TiRhCu2 (P4/nmm)

This crystal was derived from TiNiCu2 (P4/nmm) by replacing Ni by Rh.

How was it computed?
Our DFT code relaxed the cell in r2SCAN, with our DFT code's soft PAW datasets, plane waves to 500 eV, Gaussian smearing of 0.1 eV. A copy was also relaxed with the hybrid HSE06 (our DFT code), PBEsol (our DFT code) and the machine-learned potential MACE-MPA-0.

Computing times, on virtual CPUs of a shared AMD EPYC server
Method | k-points | One run
r2SCAN (our DFT code) | 11×11×3 | 52 s on 1 CPU
r2SCAN (GPAW) | 11×11×3 | not given
PBEsol (our DFT code) | 11×11×3 | 34 s on 1 CPU
r2SCAN (our DFT code, second run) | 11×11×3 | 23 s on 1 CPU
HSE06 (our DFT code) | 9×9×3 | 46 s on 4 CPUs
MACE-MPA-0 | n/a | under 1 s on 1 CPU
One run is the wall time to compute the 8-atom cell from scratch, at fixed geometry with those k-points, plus any analysis of its bands, orbitals and charges, which differs between methods.

HSE06 tends to make a metal's bands too wide and its moments too large, so a GGA is often nearer to measurement. The density of states is a broadened average over interpolated bands, and can be 20% or more from the value at the Fermi level itself.

Where are the atoms?
The crystal is tetragonal (P4/nmm). Its primitive cell in fractional coordinates:
a, b, c = 3.121, 3.121, 10.927 Å; α, β, γ = 90°, 90°, 90°
Ti 0.5 0 0.19
Ti 0 0.5 0.81
Rh 0.5 0 0.6942
Rh 0 0.5 0.3058
Cu 0.5 0 0.4487
Cu 0 0.5 0.5513
Cu 0.5 0 0.9464
Cu 0 0.5 0.0536

What is known of its stability?
At 0 K, PBEsol finds an imaginary vibration in a supercell of 256 atoms, which may only come from too few k-points.

What does the calculation predict?
Property | r2SCAN | HSE06 | PBEsol | MACE-MPA-0
Formation energy (eV/atom) | −0.346 | −0.402 | −0.317 | −0.332
Volume per atom (Å³) | 13.31 | 13.49 | 13.09 | 13.76
Bulk modulus (GPa) | n/a | n/a | n/a | 152
Density of states at E_F (states/eV per atom) | 0.63 | 0.44 | 0.67 | n/a
Highest phonon at Γ (cm⁻¹) | n/a | n/a | 287 | 263

It has no band gap in r2SCAN, and the states at the Fermi level are mainly Ti d and Rh d. It has none in HSE06 either.